Relaxed structures: SiGe

In SiGe, one Si atom in 14 was replaced by Ga, As or In. All runs used one cell of 28 atoms, in which the atoms and the lattice relaxed.

Ga substituting for Si in SiGe (R-3m), 1 in 14, relaxed in LDA (GPAW):
{"group": "R3", "cell": {"a": 10.311, "c": 19.199}, "sites": [["Ga", "3a", 0, 0, 0.5826], ["Ge", "3a", 0, 0, 0.0788], ["Ge", "3a", 0, 0, 0.2064], ["Ge", "9b", 0.0461, 0.8072, 0.8736], ["Ge", "9b", 0.0475, 0.8096, 0.7469], ["Ge", "9b", 0.1418, 0.4265, 0.0791], ["Ge", "9b", 0.1418, 0.4267, 0.2057], ["Si", "3a", 0, 0, 0.7058], ["Si", "9b", 0.0484, 0.8102, 0.3707], ["Si", "9b", 0.0486, 0.8108, 0.249], ["Si", "9b", 0.1413, 0.4288, 0.5811], ["Si", "9b", 0.1435, 0.4281, 0.7027]]}

As substituting for Si in SiGe (R-3m), 1 in 14, relaxed in LDA (GPAW):
{"group": "R3", "cell": {"a": 10.329, "c": 19.115}, "sites": [["As", "3a", 0, 0, 0.5818], ["Ge", "3a", 0, 0, 0.0792], ["Ge", "3a", 0, 0, 0.2069], ["Ge", "9b", 0.0482, 0.8104, 0.8732], ["Ge", "9b", 0.0484, 0.8088, 0.7452], ["Ge", "9b", 0.136, 0.4199, 0.2056], ["Ge", "9b", 0.1434, 0.4294, 0.0779], ["Si", "3a", 0, 0, 0.7067], ["Si", "9b", 0.0452, 0.8083, 0.2491], ["Si", "9b", 0.0476, 0.8092, 0.3706], ["Si", "9b", 0.1429, 0.4293, 0.7043], ["Si", "9b", 0.145, 0.4303, 0.5826]]}

In substituting for Si in SiGe (R-3m), 1 in 14, relaxed in LDA (GPAW):
{"group": "R3", "cell": {"a": 10.357, "c": 19.287}, "sites": [["Ge", "3a", 0, 0, 0.0786], ["Ge", "3a", 0, 0, 0.2065], ["Ge", "9b", 0.0445, 0.8052, 0.8741], ["Ge", "9b", 0.0483, 0.8084, 0.7479], ["Ge", "9b", 0.133, 0.4149, 0.2035], ["Ge", "9b", 0.141, 0.4246, 0.0779], ["In", "3a", 0, 0, 0.5827], ["Si", "3a", 0, 0, 0.7118], ["Si", "9b", 0.0468, 0.8112, 0.2497], ["Si", "9b", 0.0493, 0.8106, 0.3712], ["Si", "9b", 0.1417, 0.4312, 0.5806], ["Si", "9b", 0.1444, 0.4284, 0.7019]]}
